Relaxed structures: Mg2In3As3

In Mg2In3As3, every In atom was replaced by Tl or Pb. Each began in the structure of Mg2In3As3, and the atoms and the lattice relaxed within its symmetry.

Mg2In3As3 (P4mm), unstable to distortion according to a learned potential, relaxed in PBEsol (GPAW):
{"group": "P4mm", "cell": {"a": 4.367, "c": 9.015}, "sites": [["As", "1b", 0.5, 0.5, 0.9734], ["As", "2c", 0, 0.5, 0.2583], ["In", "1b", 0.5, 0.5, 0.4819], ["In", "2c", 0, 0.5, 0.751], ["Mg", "1a", 0, 0, 0.0485], ["Mg", "1a", 0, 0, 0.4776]]}

Mg2In3As3 (P4mm), unstable to distortion according to a learned potential, relaxed in LDA (CP2K):
{"group": "P4mm", "cell": {"a": 4.347, "c": 9.053}, "sites": [["As", "1b", 0.5, 0.5, 0.97], ["As", "2c", 0, 0.5, 0.2594], ["In", "1b", 0.5, 0.5, 0.4806], ["In", "2c", 0, 0.5, 0.751], ["Mg", "1a", 0, 0, 0.0532], ["Mg", "1a", 0, 0, 0.4753]]}

Mg2Tl3As3 (P4mm), unstable to distortion according to a learned potential, relaxed in LDA (CP2K):
{"group": "P4mm", "cell": {"a": 5.052, "c": 7.102}, "sites": [["As", "1b", 0.5, 0.5, 0.0795], ["As", "2c", 0, 0.5, 0.2136], ["Mg", "1a", 0, 0, 0.0305], ["Mg", "1a", 0, 0, 0.4425], ["Tl", "1b", 0.5, 0.5, 0.4891], ["Tl", "2c", 0, 0.5, 0.7656]]}
